Computed properties of Ta5C3N2 (Cm)

This crystal was modelled from W5C3N2 (Cm; itself made from WC by substitution) by replacing W by Ta.

PBEsol: plane-wave DFT (our DFT code), gave the structure
PET-OMat-S: machine-learned potential, relaxed for itself

Computing times, on virtual CPUs of a shared Intel Xeon (Granite Rapids) server
Method | k-points | One run
PBEsol (our DFT code) | 13×13×4 | 4.3 min on 1 CPU
r2SCAN (VASP) | 13×13×4 | not given
PET-OMat-S | n/a | under 1 s on 1 CPU
One run is the wall time to compute the 10-atom cell from scratch, at fixed geometry with those k-points, plus any analysis of its bands, orbitals and charges, which differs between methods.

The density of states is a broadened average over interpolated bands, and can be 20% or more from the value at the Fermi level itself. The formation energy's elemental references include diamond-cubic C.

Formation energy (eV/atom): PBEsol gives −0.705, PET-OMat-S gives −0.664
Volume per atom (Å³): PBEsol gives 11.02, PET-OMat-S gives 11.32
Bulk modulus (GPa): PET-OMat-S gives 302
Density of states at E_F (states/eV per atom): PBEsol gives 0.57

It has no band gap in PBEsol, and the states at the Fermi level are mainly Ta d.

At 0 K, PET-OMat-S finds no imaginary vibration in a supercell of 40 atoms.

{"space_group": "Cm (No. 8)", "abc_angstrom": [7.688, 2.987, 10.022], "angles": [90, 106.78, 90], "sites": [["C", "2a", 0.2966, 0, 0.3624], ["C", "2a", 0.1008, 0, 0.567], ["C", "2a", 0.9015, 0, 0.7701], ["N", "2a", 0.4982, 0, 0.1635], ["N", "2a", 0.7021, 0, 0.9699], ["Ta", "2a", 0.0014, 0, 0.0001], ["Ta", "2a", 0.7975, 0, 0.1999], ["Ta", "2a", 0.5973, 0, 0.3989], ["Ta", "2a", 0.4006, 0, 0.6002], ["Ta", "2a", 0.2039, 0, 0.8012]]}